Relaxed structures from a DFT study of Ir on Y's site in Y2O3 (Ia-3)

They can include metastable forms and reference structures, such as a clean host or a free molecule. Learned potentials proposed many of the starting structures, and made any amorphous part.

A periodic cell (IrO96Y63, charge -2), relaxed in r2SCAN:
160
Lattice="-10.6087 -10.6087 0 -10.6087 0 -10.6087 0 -10.6087 -10.6087" pbc="T T T"
O -12.044 -11.871 -20.238
O -14.851 -14.382 -19.862
O -17.283 -16.957 -19.736
Y -13.592 -15.866 -18.577
Y -12.88 -10.529 -18.609
Y -15.901 -13.235 -18.231
Y -10.614 -7.947 -18.197
O -17.281 -14.86 -17.42
O -14.516 -11.626 -17.414
O -9.215 -9.571 -17.397
O -16.951 -19.705 -17.291
O -14.866 -17.367 -17.292
O -11.629 -12.075 -17.327
O -19.702 -17.269 -16.955
O -14.413 -14.509 -16.963
O -12.079 -9.244 -16.843
Y -15.916 -21.208 -15.915
Y -13.263 -18.209 -15.916
Y -15.919 -15.883 -15.9
Y -18.595 -13.604 -15.919
Y -13.243 -12.888 -15.94
Y -15.925 -10.62 -15.909
Y -10.591 -10.606 -15.915
Y -7.948 -8.271 -15.909
O -14.41 -19.835 -14.868
O -12.097 -14.532 -14.879
O -9.101 -11.995 -14.852
O -14.449 -9.232 -14.86
O -17.413 -17.248 -14.85
O -11.633 -17.435 -14.534
O -19.852 -14.943 -14.528
O -16.945 -14.379 -14.53
O -14.847 -12.099 -14.537
O -9.553 -9.1 -14.532
O -11.666 -6.798 -14.526
O -14.528 -16.945 -14.424
O -9.231 -14.881 -14.416
O -11.973 -11.656 -14.417
O -6.681 -9.55 -14.42
Y -15.921 -18.54 -13.603
Y -10.606 -13.268 -13.605
Y -12.891 -15.932 -13.267
Y -13.595 -10.602 -13.265
Y -8.304 -10.597 -13.265
Y -12.93 -5.303 -13.265
Y -18.246 -15.78 -13.226
Y -2.974 -10.623 -13.228
Y -10.614 -18.683 -12.861
Y -5.319 -13.267 -12.925
Y -15.905 -13.233 -12.89
Y -10.597 -7.928 -12.921
O -19.4 -12.926 -12.596
O -9.233 -17.028 -12.097
O -14.494 -14.871 -12.107
O -6.711 -11.669 -12.119
O -17.175 -11.541 -12.072
O -11.973 -9.546 -12.113
O -9.23 -6.308 -12.099
O -11.974 -20.249 -12.013
O -11.617 -14.448 -11.986
O -9.579 -12.091 -11.99
O -14.84 -9.099 -11.978
O -4.291 -9.129 -12.009
O -6.361 -6.775 -11.991
O -11.673 -3.814 -12.011
O -12.109 -17.319 -11.666
O -6.81 -14.549 -11.656
O -3.856 -11.985 -11.662
O -9.113 -9.211 -11.655
O -17.28 -14.528 -11.584
O -14.365 -11.984 -11.647
O -12.09 -6.664 -11.646
Ir -21.148 -10.715 -10.752
Y -18.57 -12.901 -10.658
Y -7.977 -18.296 -10.602
Y -10.612 -15.969 -10.603
Y -15.889 -15.922 -10.61
Y -13.244 -13.628 -10.614
Y -7.973 -12.925 -10.617
Y -15.873 -10.606 -10.581
Y -10.607 -10.599 -10.615
Y -5.337 -10.6 -10.625
Y -13.245 -8.278 -10.612
Y -2.658 -8.317 -10.589
Y -7.961 -7.58 -10.613
Y -10.601 -5.252 -10.624
Y -13.217 -2.914 -10.641
O -9.126 -14.549 -9.591
O -12.098 -11.989 -9.584
O -6.844 -9.226 -9.568
O -14.401 -6.652 -9.567
O -3.843 -6.698 -9.557
O -9.103 -3.907 -9.564
O -17.363 -9.219 -9.55
O -9.217 -0.977 -9.256
O -9.538 -17.421 -9.223
O -14.847 -14.425 -9.222
O -16.918 -12.077 -9.207
O -6.375 -12.108 -9.242
O -11.637 -9.112 -9.245
O -9.586 -6.767 -9.238
O -11.984 -14.899 -9.118
O -9.241 -11.659 -9.122
O -4.015 -9.621 -9.123
O -14.502 -9.518 -9.097
O -6.695 -6.345 -9.11
O -11.98 -4.188 -9.133
O -1.394 -8.747 -8.958
Y -10.584 -2.551 -8.385
Y -10.618 -13.272 -8.314
Y -5.325 -7.973 -8.302
Y -15.901 -7.932 -8.294
Y -8.292 -15.914 -7.969
Y -18.238 -10.593 -8.001
Y -12.918 -10.61 -7.969
Y -7.63 -10.611 -7.951
Y -8.314 -5.286 -7.96
Y -3 -5.344 -7.957
Y -10.612 -7.941 -7.624
Y -5.309 -2.656 -7.617
O -14.546 -11.649 -6.805
O -9.255 -9.551 -6.817
O -11.987 -6.323 -6.811
O -1.398 -6.343 -6.769
O -6.691 -4.265 -6.794
O -9.571 -14.423 -6.725
O -11.684 -12.111 -6.711
O -6.372 -9.123 -6.674
O -4.278 -6.82 -6.676
O -9.574 -3.778 -6.698
O -6.787 -11.992 -6.363
O -12.135 -9.204 -6.392
O -6.815 -1.371 -6.355
O -9.117 -6.68 -6.346
O -3.826 -3.947 -6.346
Y -10.622 -15.91 -5.325
Y -13.274 -12.922 -5.311
Y -10.652 -10.6 -5.317
Y -7.99 -8.341 -5.274
Y -2.657 -7.622 -5.291
Y -10.607 -5.302 -5.311
Y -5.318 -5.328 -5.305
Y -7.959 -2.998 -5.308
O -9.196 -11.971 -4.45
O -6.819 -6.711 -4.252
O -1.521 -3.942 -4.28
O -9.598 -9.158 -3.913
O -6.358 -3.838 -3.925
O -4.28 -1.498 -3.931
O -12.024 -11.646 -3.845
O -6.725 -9.614 -3.804
O -3.953 -6.363 -3.794
Y -10.606 -13.267 -3.006
Y -5.338 -7.996 -2.985
Y -8.345 -10.778 -2.618
Y -7.628 -5.338 -2.642
O -3.928 -4.245 -1.5
O -6.357 -6.817 -1.365
O -9.112 -9.35 -1.037
Y -5.299 -5.296 -0.005

A periodic cell (IrO96Y63, charge -1, atomic moments summing to 0.9 μB), relaxed in r2SCAN:
160
Lattice="-10.6087 -10.6087 0 -10.6087 0 -10.6087 0 -10.6087 -10.6087" pbc="T T T"
O -12.063 -11.905 -20.218
O -14.856 -14.401 -19.851
O -17.288 -16.964 -19.724
Y -13.591 -15.893 -18.579
Y -12.884 -10.552 -18.596
Y -15.899 -13.246 -18.228
Y -10.611 -7.951 -18.207
O -17.276 -14.865 -17.417
O -14.523 -11.637 -17.413
O -9.221 -9.568 -17.391
O -16.951 -19.718 -17.296
O -14.86 -17.394 -17.296
O -11.635 -12.08 -17.311
O -14.407 -14.524 -16.967
O -19.702 -17.274 -16.94
O -12.086 -9.231 -16.885
Y -13.255 -18.219 -15.913
Y -15.902 -15.903 -15.916
Y -18.566 -13.604 -15.927
Y -13.245 -12.899 -15.936
Y -10.598 -10.605 -15.909
Y -7.948 -8.297 -15.914
O -14.403 -19.844 -14.863
O -17.391 -17.285 -14.872
O -12.1 -14.534 -14.875
O -9.109 -11.993 -14.857
O -14.431 -9.232 -14.862
O -11.642 -17.428 -14.527
O -16.949 -14.409 -14.542
O -14.855 -12.1 -14.544
O -9.555 -9.109 -14.527
O -11.652 -6.798 -14.522
O -14.528 -16.957 -14.422
O -19.831 -14.884 -14.444
O -9.235 -14.877 -14.414
O -11.98 -11.655 -14.42
O -6.68 -9.568 -14.419
Y -15.906 -18.57 -13.606
Y -10.61 -13.264 -13.603
Y -18.213 -15.898 -13.266
Y -12.902 -15.925 -13.263
Y -13.599 -10.609 -13.265
Y -8.304 -10.606 -13.258
Y -12.925 -5.304 -13.26
Y -2.971 -10.626 -13.225
Y -10.627 -18.638 -12.86
Y -15.894 -13.259 -12.92
Y -5.315 -13.265 -12.916
Y -10.602 -7.949 -12.912
O -9.236 -17.004 -12.091
O -14.519 -14.877 -12.101
O -19.971 -12.329 -12.141
O -6.7 -11.662 -12.105
O -17.23 -11.631 -12.107
O -11.981 -9.563 -12.105
O -9.227 -6.335 -12.103
O -11.974 -20.231 -12.004
O -11.639 -14.433 -11.984
O -9.573 -12.101 -11.985
O -14.856 -9.112 -11.985
O -4.275 -9.133 -11.998
O -6.35 -6.802 -11.988
O -11.67 -3.821 -12.002
O -12.111 -17.302 -11.656
O -17.376 -14.538 -11.661
O -14.392 -11.989 -11.653
O -3.842 -11.99 -11.654
O -6.808 -14.544 -11.648
O -9.116 -9.228 -11.647
O -12.095 -6.679 -11.646
Y -7.983 -18.272 -10.589
Y -10.613 -15.942 -10.6
Y -13.253 -13.616 -10.609
Y -18.556 -12.908 -10.632
Y -7.966 -12.921 -10.608
Y -15.894 -10.613 -10.605
Y -10.609 -10.609 -10.609
Y -5.324 -10.605 -10.612
Y -13.252 -8.297 -10.61
Y -2.661 -8.31 -10.586
Y -7.964 -7.602 -10.608
Y -10.604 -5.275 -10.618
Y -5.304 -5.305 -10.609
Y -13.235 -2.946 -10.629
O -9.123 -14.539 -9.571
O -12.101 -11.989 -9.57
O -17.375 -9.228 -9.564
O -6.825 -9.228 -9.565
O -14.41 -6.673 -9.569
O -3.842 -6.68 -9.557
O -9.107 -3.916 -9.562
O -9.548 -17.397 -9.216
O -14.868 -14.416 -9.23
O -16.943 -12.084 -9.219
O -6.361 -12.105 -9.232
O -11.644 -9.117 -9.233
O -9.579 -6.784 -9.233
O -9.243 -0.987 -9.213
O -11.991 -14.883 -9.114
O -9.237 -11.655 -9.112
O -14.517 -9.556 -9.112
O -3.987 -9.586 -9.111
O -1.247 -8.889 -9.076
O -6.699 -6.34 -9.117
O -11.981 -4.213 -9.127
Y -10.591 -2.58 -8.358
Y -10.616 -13.269 -8.305
Y -15.902 -7.952 -8.302
Y -5.324 -7.959 -8.297
Y -8.293 -15.914 -7.958
Y -18.246 -10.592 -7.992
Y -12.913 -10.612 -7.959
Y -7.619 -10.609 -7.953
Y -8.316 -5.292 -7.954
Y -3.004 -5.32 -7.952
Y -10.607 -7.953 -7.614
Y -5.311 -2.648 -7.612
O -14.537 -11.649 -6.798
O -9.237 -9.563 -6.798
O -11.983 -6.34 -6.804
O -1.387 -6.334 -6.774
O -6.69 -4.261 -6.795
O -9.566 -14.42 -6.695
O -11.662 -12.109 -6.691
O -6.362 -9.117 -6.673
O -4.269 -6.809 -6.675
O -9.575 -3.79 -6.69
O -6.786 -11.986 -6.356
O -12.109 -9.225 -6.361
O -6.815 -1.373 -6.355
O -9.118 -6.684 -6.343
O -3.827 -3.932 -6.345
Y -13.27 -12.921 -5.304
Y -10.619 -10.612 -5.308
Y -5.304 -10.609 -5.304
Y -7.973 -8.318 -5.282
Y -2.652 -7.613 -5.29
Y -10.609 -5.304 -5.304
Y -5.316 -5.315 -5.302
Y 0 -5.304 -5.304
Y -7.962 -2.999 -5.304
Y -5.304 0 -5.304
O -9.131 -11.987 -4.333
O -6.811 -6.694 -4.251
O -1.515 -3.943 -4.278
O -9.582 -9.137 -3.906
O -6.357 -3.824 -3.922
O -4.267 -1.5 -3.922
O -11.997 -11.65 -3.826
O -6.695 -9.58 -3.804
O -3.942 -6.352 -3.801
Y -10.606 -13.266 -3.011
Y -5.318 -7.972 -2.99
Y -8.334 -10.666 -2.622
Y -7.626 -5.324 -2.639
O -3.929 -4.253 -1.494
O -6.361 -6.817 -1.366
O -9.154 -9.313 -1
Y -5.304 -5.305 0
Ir 0 0 0

A periodic cell (IrO96Y63, charge +1, atomic moments summing to 1 μB), relaxed in r2SCAN:
160
Lattice="-10.6087 -10.6087 0 -10.6087 0 -10.6087 0 -10.6087 -10.6087" pbc="T T T"
O -11.95 -11.903 -20.333
O -14.858 -14.402 -19.85
O -17.303 -16.961 -19.726
Y -13.601 -15.901 -18.569
Y -12.875 -10.634 -18.592
Y -15.918 -13.26 -18.223
Y -10.572 -7.965 -18.23
O -17.297 -14.864 -17.403
O -14.519 -11.646 -17.43
O -9.228 -9.568 -17.393
O -16.96 -19.724 -17.299
O -14.869 -17.4 -17.297
O -11.652 -12.106 -17.332
O -19.726 -17.3 -16.963
O -14.425 -14.532 -16.962
O -12.106 -9.235 -17.028
Y -13.264 -18.221 -15.918
Y -15.916 -15.912 -15.914
Y -18.569 -13.599 -15.9
Y -13.263 -12.918 -15.923
Y -10.608 -10.612 -15.913
Y -7.951 -8.303 -15.904
O -14.406 -19.846 -14.86
O -17.406 -17.294 -14.867
O -12.106 -14.538 -14.875
O -9.124 -11.987 -14.875
O -14.415 -9.235 -14.875
O -11.657 -17.418 -14.528
O -16.963 -14.422 -14.533
O -14.874 -12.107 -14.542
O -9.573 -9.121 -14.537
O -11.65 -6.803 -14.541
O -14.537 -16.959 -14.424
O -19.85 -14.858 -14.403
O -9.235 -14.875 -14.412
O -11.991 -11.651 -14.437
O -6.68 -9.567 -14.417
Y -15.906 -18.567 -13.603
Y -10.612 -13.262 -13.608
Y -18.224 -15.916 -13.259
Y -12.924 -15.914 -13.266
Y -13.607 -10.613 -13.263
Y -8.305 -10.611 -13.26
Y -12.915 -5.316 -13.266
Y -2.982 -10.635 -13.25
Y -10.643 -18.577 -12.889
Y -15.927 -13.261 -12.918
Y -5.312 -13.265 -12.917
Y -10.607 -7.96 -12.913
O -9.233 -17.017 -12.102
O -14.544 -14.868 -12.108
O -17.341 -11.649 -12.098
O -6.681 -11.647 -12.099
O -11.989 -9.569 -12.103
O -9.231 -6.347 -12.093
O -11.925 -20.281 -12.004
O -11.656 -14.429 -11.992
O -9.568 -12.104 -11.989
O -14.872 -9.124 -11.987
O -4.217 -9.112 -11.986
O -6.344 -6.801 -11.984
O -11.642 -3.822 -11.988
O -20.344 -11.971 -11.878
O -12.11 -17.315 -11.653
O -14.438 -11.99 -11.654
O -17.424 -14.524 -11.649
O -6.8 -14.54 -11.65
O -3.82 -11.989 -11.645
O -9.112 -9.23 -11.65
O -12.098 -6.682 -11.646
Y -7.967 -18.23 -10.573
Y -10.612 -15.907 -10.613
Y -13.265 -13.605 -10.612
Y -18.579 -12.886 -10.61
Y -7.958 -12.913 -10.608
Y -15.91 -10.608 -10.609
Y -10.609 -10.609 -10.609
Y -5.308 -10.609 -10.609
Y -13.26 -8.305 -10.609
Y -2.639 -8.332 -10.607
Y -7.953 -7.613 -10.605
Y -10.606 -5.311 -10.605
Y -5.304 -5.304 -10.609
Y -13.25 -2.987 -10.644
O -9.119 -14.535 -9.571
O -12.105 -11.987 -9.568
O -17.398 -9.229 -9.573
O -6.779 -9.228 -9.563
O -14.417 -6.677 -9.567
O -3.794 -6.693 -9.568
O -9.108 -3.902 -9.565
O -0.874 -9.246 -9.339
O -9.576 -17.395 -9.23
O -14.874 -14.416 -9.234
O -17.001 -12.105 -9.231
O -6.345 -12.094 -9.23
O -11.65 -9.113 -9.228
O -9.562 -6.788 -9.225
O -9.293 -0.936 -9.213
O -11.987 -14.871 -9.125
O -9.229 -11.649 -9.114
O -14.536 -9.57 -9.118
O -3.876 -9.568 -9.119
O -6.673 -6.349 -9.109
O -11.985 -4.201 -9.115
Y -10.61 -13.258 -8.305
Y -15.906 -7.953 -8.3
Y -5.291 -7.957 -8.3
Y -10.575 -2.64 -8.328
Y -8.303 -15.901 -7.951
Y -18.236 -10.583 -7.967
Y -12.913 -10.607 -7.957
Y -7.611 -10.604 -7.954
Y -8.293 -5.304 -7.951
Y -2.994 -5.301 -7.958
Y -10.605 -7.956 -7.609
Y -5.312 -2.65 -7.614
O -14.538 -11.65 -6.8
O -9.227 -9.566 -6.78
O -1.367 -6.36 -6.814
O -11.983 -6.342 -6.805
O -6.681 -4.258 -6.793
O -9.568 -14.414 -6.676
O -11.644 -12.097 -6.681
O -6.344 -9.11 -6.675
O -4.254 -6.796 -6.684
O -9.56 -3.799 -6.69
O -6.812 -1.371 -6.358
O -6.803 -11.983 -6.342
O -12.093 -9.23 -6.342
O -9.111 -6.68 -6.342
O -3.812 -3.924 -6.35
Y -13.267 -12.915 -5.313
Y -10.61 -10.606 -5.304
Y -5.304 -10.609 -5.304
Y -7.954 -8.299 -5.294
Y -2.649 -7.618 -5.317
Y -10.609 -5.304 -5.304
Y -5.302 -5.305 -5.304
Y 0 -5.304 -5.304
Y -7.954 -2.997 -5.299
Y -5.304 0 -5.304
O -6.793 -6.686 -4.255
O -1.492 -3.917 -4.255
O -9.112 -11.983 -4.189
O -9.566 -9.111 -3.885
O -6.349 -3.818 -3.92
O -4.257 -1.493 -3.918
O -11.99 -11.649 -3.824
O -6.698 -9.572 -3.787
O -3.92 -6.353 -3.815
Y -10.646 -13.252 -2.987
Y -5.3 -7.958 -2.994
Y -8.342 -10.584 -2.626
Y -7.617 -5.317 -2.648
O -3.914 -4.256 -1.492
O -6.359 -6.816 -1.367
O -9.268 -9.315 -0.884
Y -5.304 -5.304 0
Ir 0 0 0

A periodic cell (IrO96Y63, charge +3, atomic moments summing to 2.8 μB), relaxed in r2SCAN:
160
Lattice="-10.6087 -10.6087 0 -10.6087 0 -10.6087 0 -10.6087 -10.6087" pbc="T T T"
O -11.917 -11.857 -20.429
O -14.858 -14.403 -19.854
O -17.306 -16.96 -19.726
Y -13.603 -15.899 -18.561
Y -12.911 -10.629 -18.54
Y -15.923 -13.263 -18.226
Y -10.549 -7.94 -18.199
O -17.299 -14.865 -17.403
O -11.659 -12.104 -17.366
O -14.518 -11.641 -17.428
O -9.224 -9.58 -17.406
O -16.96 -19.727 -17.306
O -14.865 -17.403 -17.298
O -12.11 -9.231 -17.052
O -19.727 -17.306 -16.96
O -14.431 -14.531 -16.964
Y -13.263 -18.226 -15.923
Y -15.915 -15.915 -15.915
Y -18.561 -13.603 -15.899
Y -13.268 -12.931 -15.915
Y -10.603 -10.614 -15.906
Y -7.946 -8.303 -15.889
O -14.403 -19.855 -14.858
O -17.403 -17.299 -14.864
O -12.112 -14.547 -14.873
O -9.128 -11.986 -14.876
O -14.415 -9.233 -14.878
O -11.641 -17.428 -14.517
O -16.964 -14.431 -14.53
O -14.873 -12.112 -14.546
O -9.574 -9.122 -14.544
O -11.653 -6.801 -14.544
O -14.53 -16.964 -14.431
O -19.855 -14.859 -14.403
O -9.233 -14.878 -14.415
O -11.99 -11.657 -14.45
O -6.673 -9.564 -14.416
Y -15.899 -18.561 -13.602
Y -10.612 -13.266 -13.603
Y -18.226 -15.924 -13.263
Y -12.931 -15.915 -13.267
Y -3.018 -10.668 -13.277
Y -13.603 -10.613 -13.266
Y -8.302 -10.61 -13.256
Y -12.914 -5.327 -13.27
Y -10.63 -18.54 -12.911
Y -15.914 -13.268 -12.931
Y -5.327 -13.271 -12.914
Y -10.608 -7.961 -12.915
O -9.231 -17.053 -12.11
O -14.546 -14.873 -12.112
O -17.366 -11.659 -12.103
O -6.673 -11.643 -12.095
O -11.99 -9.565 -12.105
O -9.231 -6.341 -12.088
O -11.657 -14.45 -11.99
O -9.565 -12.105 -11.99
O -14.877 -9.129 -11.986
O -4.164 -9.106 -11.986
O -6.339 -6.802 -11.983
O -11.637 -3.811 -11.993
O -11.857 -20.43 -11.916
O -20.43 -11.917 -11.857
O -12.103 -17.367 -11.659
O -6.801 -14.545 -11.653
O -14.45 -11.991 -11.657
O -9.112 -9.227 -11.651
O -17.428 -14.518 -11.64
O -3.811 -11.993 -11.637
O -12.096 -6.673 -11.643
Y -13.277 -3.018 -10.667
Y -10.614 -15.906 -10.603
Y -13.266 -13.603 -10.612
Y -18.541 -12.911 -10.629
Y -7.961 -12.915 -10.607
Y -15.906 -10.604 -10.614
Y -10.608 -10.609 -10.608
Y -5.311 -10.614 -10.603
Y -13.256 -8.303 -10.609
Y -2.676 -8.306 -10.587
Y -7.951 -7.614 -10.605
Y -10.603 -5.311 -10.613
Y -5.304 -5.304 -10.608
Y -7.939 -18.199 -10.55
O -9.122 -14.544 -9.574
O -12.105 -11.99 -9.565
O -17.406 -9.224 -9.58
O -6.767 -9.227 -9.559
O -14.416 -6.673 -9.564
O -3.789 -6.699 -9.576
O -9.113 -3.85 -9.558
O -0.787 -9.3 -9.36
O -9.36 -0.788 -9.301
O -9.58 -17.406 -9.224
O -14.878 -14.415 -9.233
O -17.053 -12.111 -9.231
O -6.34 -12.088 -9.231
O -11.652 -9.112 -9.227
O -9.56 -6.767 -9.226
O -11.986 -14.877 -9.128
O -9.227 -11.652 -9.112
O -14.544 -9.574 -9.121
O -3.85 -9.558 -9.113
O -6.67 -6.344 -9.105
O -11.986 -4.165 -9.106
Y -10.609 -13.257 -8.302
Y -15.89 -7.947 -8.303
Y -5.303 -7.949 -8.286
Y -10.587 -2.677 -8.306
Y -12.915 -10.608 -7.961
Y -7.614 -10.605 -7.951
Y -2.991 -5.294 -7.953
Y -8.303 -15.89 -7.946
Y -18.199 -10.55 -7.939
Y -8.286 -5.303 -7.949
Y -10.605 -7.951 -7.614
Y -5.318 -2.656 -7.614
O -14.544 -11.654 -6.801
O -9.227 -9.56 -6.766
O -1.362 -6.359 -6.814
O -11.983 -6.339 -6.802
O -6.686 -4.253 -6.785
O -9.564 -14.416 -6.672
O -11.643 -12.096 -6.673
O -6.344 -9.105 -6.67
O -4.253 -6.786 -6.686
O -9.576 -3.789 -6.699
O -3.814 -3.919 -6.352
O -6.814 -1.363 -6.358
O -6.802 -11.984 -6.339
O -12.088 -9.231 -6.34
O -9.105 -6.671 -6.344
Y -13.271 -12.914 -5.327
Y -10.614 -10.603 -5.311
Y -5.304 -10.609 -5.304
Y -7.949 -8.287 -5.302
Y -2.656 -7.614 -5.318
Y -10.609 -5.304 -5.304
Y -5.302 -5.302 -5.302
Y 0 -5.304 -5.304
Y -7.954 -2.991 -5.294
Y -5.304 0 -5.304
O -6.786 -6.687 -4.253
O -1.49 -3.911 -4.257
O -9.107 -11.986 -4.164
O -9.558 -9.114 -3.85
O -6.352 -3.814 -3.918
O -4.257 -1.49 -3.911
O -11.993 -11.637 -3.811
O -6.699 -9.576 -3.788
O -3.918 -6.353 -3.814
Y -10.668 -13.278 -3.018
Y -5.293 -7.954 -2.991
Y -8.306 -10.588 -2.676
Y -7.614 -5.318 -2.655
O -3.911 -4.257 -1.49
O -6.359 -6.814 -1.362
O -9.3 -9.361 -0.787
Y -5.304 -5.304 0
Ir 0 0 0.001

A periodic cell (IrO48Y31, charge +3, net moment 3 μB), relaxed in HSE06:
80
Lattice="0 0 -10.6087 0 10.6087 0 10.6087 0 0" pbc="T T T"
Y 7.931 2.291 -10.596
Y 2.676 3.021 -10.544
O 9.318 9.376 -9.845
O 3.849 1.394 -9.571
O 6.822 3.912 -9.578
O 1.484 6.755 -9.57
O 9.841 1.29 -9.379
O 6.35 6.814 -9.252
O 1.231 9.844 -9.321
O 1.04 3.85 -9.217
O 4.167 9.126 -9.235
O 6.755 1.042 -9.126
O 3.919 4.257 -9.112
O 9.231 6.44 -9.129
Y 5.334 2.669 -8.294
Y 0.016 7.932 -8.32
Y 7.616 5.327 -7.956
Y 3.021 0.066 -7.935
Y 2.316 5.337 -7.941
Y 8.316 10.592 -7.935
Y 0.066 2.676 -7.59
Y 5.279 7.954 -7.62
O 1.394 1.04 -6.761
O 9.248 4.256 -6.818
O 3.913 6.365 -6.782
O 9.566 9.123 -6.758
O 6.695 9.575 -6.825
O 4.256 1.498 -6.691
O 6.363 3.828 -6.697
O 1.031 6.823 -6.698
O 9.124 1.377 -6.444
O 1.498 3.92 -6.354
O 6.778 6.694 -6.368
O 3.792 9.249 -6.354
Y 5.302 0 -5.307
Y 10.607 0 -5.307
Y 2.669 2.317 -5.275
Y 7.953 2.992 -5.329
Y 5.303 5.304 -5.306
Y 10.607 5.304 -5.308
Y 2.654 7.617 -5.283
Y 7.938 8.29 -5.339
O 6.814 1.359 -4.26
O 9.109 6.687 -4.259
O 3.827 3.914 -4.246
O 1.481 9.232 -4.17
O 1.041 1.485 -3.855
O 9.575 3.785 -3.916
O 4.243 6.78 -3.917
O 6.351 9.111 -3.924
O 9.213 9.568 -3.854
O 3.911 1.033 -3.788
O 6.693 4.244 -3.832
O 1.358 6.351 -3.796
Y 5.327 2.654 -2.994
Y 10.54 7.932 -3.023
Y 2.291 0.016 -2.678
Y 2.991 5.282 -2.656
Y 8.29 5.27 -2.672
Y 7.586 10.541 -2.678
Y 10.589 2.675 -2.294
Y 5.272 7.939 -2.321
O 1.376 4.167 -1.486
O 6.687 6.351 -1.5
O 3.852 9.566 -1.487
O 6.439 1.482 -1.38
O 4.256 3.793 -1.363
O 9.566 6.757 -1.397
O 9.375 0.764 -1.292
O 0.765 9.318 -1.234
O 9.123 3.853 -1.043
O 3.785 6.697 -1.035
O 6.756 9.214 -1.043
O 1.288 1.232 -0.769
Y 7.931 7.589 -0.07
Y 5.303 0 -0.002
Ir 10.607 0 -0.003
Y 0 5.304 -0.003
Y 5.302 5.303 -0.003
Y 2.674 8.317 -0.018

A periodic cell (IrO48Y31, charge +2, net moment 2 μB), relaxed in HSE06:
80
Lattice="0 0 -10.6087 0 10.6087 0 10.6087 0 0" pbc="T T T"
Y 7.959 2.273 -10.592
Y 2.655 3 -10.556
O 9.291 9.354 -9.781
O 3.848 1.39 -9.571
O 6.82 3.912 -9.574
O 1.488 6.738 -9.571
O 9.78 1.315 -9.358
O 1.254 9.777 -9.293
O 1.039 3.848 -9.221
O 6.355 6.816 -9.249
O 4.179 9.126 -9.235
O 6.738 1.04 -9.124
O 3.918 4.254 -9.118
O 9.231 6.428 -9.128
Y 5.328 2.665 -8.297
Y 0.018 7.959 -8.338
Y 2.999 0.055 -7.954
Y 7.616 5.322 -7.96
Y 8.334 10.59 -7.962
Y 2.312 5.328 -7.945
Y 0.054 2.658 -7.611
Y 5.284 7.957 -7.619
O 1.389 1.041 -6.762
O 9.246 4.252 -6.819
O 3.916 6.362 -6.786
O 6.695 9.571 -6.825
O 4.254 1.494 -6.691
O 6.361 3.826 -6.694
O 1.037 6.821 -6.698
O 9.567 9.12 -6.742
O 9.126 1.376 -6.431
O 1.493 3.919 -6.356
O 6.782 6.691 -6.365
O 3.791 9.247 -6.359
Y -0.001 -0.001 -5.307
Y 5.304 0 -5.307
Y 2.665 2.314 -5.281
Y 7.955 2.991 -5.328
Y 5.303 5.304 -5.307
Y 10.608 5.304 -5.307
Y 2.651 7.617 -5.287
Y 7.941 8.295 -5.332
O 6.815 1.362 -4.254
O 9.114 6.689 -4.258
O 3.825 3.917 -4.248
O 1.481 9.232 -4.183
O 1.039 1.487 -3.872
O 9.569 3.786 -3.916
O 4.245 6.782 -3.92
O 6.352 9.114 -3.922
O 9.217 9.567 -3.851
O 3.911 1.036 -3.789
O 6.69 4.246 -3.828
O 1.36 6.356 -3.796
Y 5.322 2.651 -2.994
Y 10.552 7.951 -3.003
Y 2.272 0.018 -2.652
Y 2.989 5.285 -2.654
Y 8.294 5.279 -2.668
Y 7.607 10.553 -2.659
Y 10.588 2.65 -2.276
Y 5.278 7.943 -2.316
O 1.375 4.18 -1.485
O 6.688 6.353 -1.497
O 3.868 9.568 -1.49
O 6.427 1.483 -1.379
O 4.251 3.793 -1.364
O 9.567 6.761 -1.393
O 9.353 0.831 -1.32
O 0.827 9.293 -1.255
O 9.119 3.87 -1.043
O 3.786 6.696 -1.04
O 6.759 9.217 -1.043
O 1.315 1.254 -0.833
Y 7.951 7.607 -0.057
Ir -0.001 0 -0.001
Y 5.303 -0.001 -0.003
Y 5.304 5.305 -0.002
Y 10.607 5.304 -0.002
Y 2.648 8.335 -0.021

A periodic cell (IrO48Y31, charge +1, net moment 1 μB), relaxed in HSE06:
80
Lattice="0 0 -10.6087 0 10.6087 0 10.6087 0 0" pbc="T T T"
Y 7.973 2.261 -10.607
Y 2.644 2.991 -10.569
O 9.276 9.321 -9.739
O 3.843 1.387 -9.569
O 6.814 3.916 -9.571
O 1.493 6.715 -9.573
O 9.747 1.348 -9.346
O 1.04 3.838 -9.223
O 6.357 6.816 -9.246
O 4.212 9.125 -9.233
O 1.308 9.689 -9.23
O 6.736 1.036 -9.126
O 3.919 4.253 -9.117
O 9.23 6.412 -9.131
Y 5.327 2.657 -8.305
Y 0.031 7.976 -8.346
Y 2.986 0.033 -7.969
Y 7.615 5.319 -7.967
Y 8.354 10.585 -7.989
Y 2.307 5.321 -7.949
Y 0.043 2.645 -7.618
Y 5.289 7.959 -7.615
O 1.388 1.043 -6.764
O 9.243 4.252 -6.82
O 3.918 6.357 -6.787
O 6.698 9.569 -6.826
O 4.257 1.494 -6.689
O 6.357 3.824 -6.694
O 1.046 6.814 -6.69
O 9.57 9.119 -6.731
O 9.126 1.375 -6.423
O 1.492 3.917 -6.354
O 6.787 6.69 -6.362
O 3.793 9.241 -6.356
Y 5.304 0 -5.308
Y 2.66 2.304 -5.285
Y 7.956 2.993 -5.328
Y -0.001 5.303 -5.306
Y 5.304 5.305 -5.306
Y 2.65 7.615 -5.287
Y 7.946 8.304 -5.327
Y -0.001 10.608 -5.308
O 6.813 1.367 -4.257
O 3.82 3.919 -4.253
O 9.115 6.69 -4.261
O 1.481 9.233 -4.19
O 1.035 1.488 -3.883
O 9.56 3.793 -3.923
O 4.249 6.785 -3.92
O 6.348 9.115 -3.925
O 9.219 9.566 -3.85
O 3.909 1.037 -3.789
O 6.689 4.25 -3.825
O 1.364 6.357 -3.793
Y 5.316 2.648 -2.998
Y 10.561 7.963 -2.996
Y 8.299 5.288 -2.666
Y 2.252 0.025 -2.624
Y 2.991 5.287 -2.648
Y 7.62 10.574 -2.644
Y 10.577 2.633 -2.268
Y 5.281 7.95 -2.308
O 1.376 4.197 -1.482
O 6.687 6.354 -1.496
O 3.87 9.571 -1.488
O 9.297 0.921 -1.385
O 6.395 1.484 -1.381
O 4.25 3.793 -1.368
O 9.567 6.769 -1.391
O 0.86 9.26 -1.268
O 9.112 3.892 -1.042
O 3.791 6.693 -1.043
O 6.763 9.221 -1.043
O 1.33 1.287 -0.874
Y 5.302 0 -0.003
Ir 10.607 -0.001 -0.003
Y 5.302 5.305 -0.002
Y 10.607 5.303 -0.002
Y 7.963 7.617 -0.046
Y 2.634 8.348 -0.005
